Relaxed structures: Sn2Ge5Si

One point defect at a time was put into strained Sn2Ge5Si: Ge vacancy (site 1 of 5); Ge vacancy (site 5 of 5). The perfect cell has 32 atoms. Its lattice was held, and the atoms relaxed.

Sn2Ge5Si (P3m1), under -2.4% of biaxial strain in the (0001) plane, relaxed in PBEsol (GPAW):
{"group": "P3m1", "cell": {"a": 4.042, "c": 13.785}, "sites": [["Ge", "1a", 0, 0, 0.2734], ["Ge", "1a", 0, 0, 0.778], ["Ge", "1c", "2/3", "1/3", 0.2145], ["Ge", "1c", "2/3", "1/3", 0.5411], ["Ge", "1c", "2/3", "1/3", 0.7194], ["Si", "1c", "2/3", "1/3", 0.0396], ["Sn", "1a", 0, 0, 0.4645], ["Sn", "1a", 0, 0, 0.9696]]}

A neutral Ge vacancy (site 1 of 5) in Sn2Ge5Si (P3m1), under -2.4% of biaxial strain in the (0001) plane, 32-atom cell, relaxed in PBEsol (GPAW):
{"group": "P3m1", "cell": {"a": 8.084, "c": 13.785}, "sites": [["Ge", "1a", 0, 0, 0.2079], ["Ge", "1a", 0, 0, 0.6845], ["Ge", "1c", "2/3", "1/3", 0.2722], ["Ge", "1c", "2/3", "1/3", 0.7679], ["Ge", "3d", 0.0031, 0.5016, 0.2134], ["Ge", "3d", 0.0036, 0.5018, 0.7101], ["Ge", "3d", 0.0192, 0.5096, 0.5301], ["Ge", "3d", 0.1608, 0.3216, 0.7661], ["Ge", "3d", 0.1645, 0.3291, 0.2754], ["Si", "1a", 0, 0, 0.0333], ["Si", "3d", 0.0014, 0.5007, 0.0365], ["Sn", "1c", "2/3", "1/3", 0.4658], ["Sn", "1c", "2/3", "1/3", 0.9614], ["Sn", "3d", 0.1314, 0.2629, 0.4707], ["Sn", "3d", 0.1665, 0.333, 0.9602]]}

A neutral Ge vacancy (site 5 of 5) in Sn2Ge5Si (P3m1), under -2.4% of biaxial strain in the (0001) plane, 32-atom cell, relaxed in PBEsol (GPAW):
{"group": "P3m1", "cell": {"a": 8.084, "c": 13.785}, "sites": [["Ge", "1b", "1/3", "2/3", 0.7858], ["Ge", "1c", "2/3", "1/3", 0.2245], ["Ge", "1c", "2/3", "1/3", 0.5424], ["Ge", "1c", "2/3", "1/3", 0.7217], ["Ge", "3d", 0.1689, 0.3378, 0.2251], ["Ge", "3d", 0.1701, 0.3402, 0.7149], ["Ge", "3d", 0.211, 0.422, 0.5337], ["Ge", "3d", 0.3286, 0.1643, 0.7771], ["Ge", "3d", 0.3295, 0.1647, 0.2837], ["Si", "1c", "2/3", "1/3", 0.0476], ["Si", "3d", 0.1661, 0.3322, 0.0494], ["Sn", "1b", "1/3", "2/3", 0.3251], ["Sn", "1b", "1/3", "2/3", 0.9773], ["Sn", "3d", 0.3122, 0.1561, 0.478], ["Sn", "3d", 0.3322, 0.1661, 0.9722]]}
